Crystal record: Ca2Co3P4 (I4/mmm)

The starting structure is that of Ca2Pd3Sb4 (I4/mmm), with Pd replaced by Co, and Sb replaced by P.

Method
VASP relaxed the atoms and the lattice in PBE, with PBE PAW potentials (P, Ca_pv, Co), a 520 eV cutoff, Gaussian smearing of 0.1 eV and 7×7×7 k-points along the computed cell's own vectors. The spins are collinear and spin–orbit coupling is left out, so no moment has an orbital part. An atom's moment is the part within a sphere round it, so the atoms' moments needn't add up to the cell's.

Computing times, on virtual CPUs of a shared Intel Xeon server
Method | k-points | Work | Runs | Total CPU time
PBE (VASP) | 7×7×7 | 1 cell of 18 atoms, relaxed | 5 | 7.4 h
A total includes any relaxation, mostly from another method's geometry, and further runs for band edges, spin states, other properties or references, whose cells and meshes can differ.

The PBE formation energy is against the pure elements, each relaxed by the same method, and has no fitted corrections. In a test on known compounds, such values lay typically 0.05 eV per atom from measured enthalpies, and over 0.18 in one case of ten. It doesn't show whether the crystal is stable against other compounds.

Structure
The crystal is tetragonal, I4/mmm (No. 139), with a = 3.802 Å, c = 38.491 Å. These and the sites are of the conventional cell, and the computed one has 18 atoms.

Element | Site | Position | Spin moment in PBE (μB)
P | 8g | 0, 1/2, 0.1272 | 0.00
P | 4e | 0, 0, 0.2830 | 0.00
P | 4e | 0, 0, 0.4671 | 0.00
Ca | 4e | 0, 0, 0.1877 | 0.00
Ca | 4e | 0, 0, 0.0663 | 0.00
Co | 4e | 0, 0, 0.3423 | 0.00
Co | 4d | 0, 1/2, 1/4 | 0.00
Co | 4c | 0, 1/2, 0 | 0.00

Results
Net spin moment of the 18-atom cell: PBE gives 0.00 μB
Formation energy: PBE gives −0.743 eV/atom
Volume: PBE gives 15.46 Å³ per atom

In PBE the state given has no atom with a moment of 0.1 μB or more, and no gap or one of under 0.1 eV. Its spins started with sizes of 2.5 μB on Co. The crystal was first relaxed from a start with parallel spins, and two other patterns of signs were then tried at that geometry. Both ended with much the same moments as the first. An order that wasn't tried may lie lower. The relaxation kept the symmetry of the atoms and their starting spins. Any distortions of under 0.02 Å were then averaged out.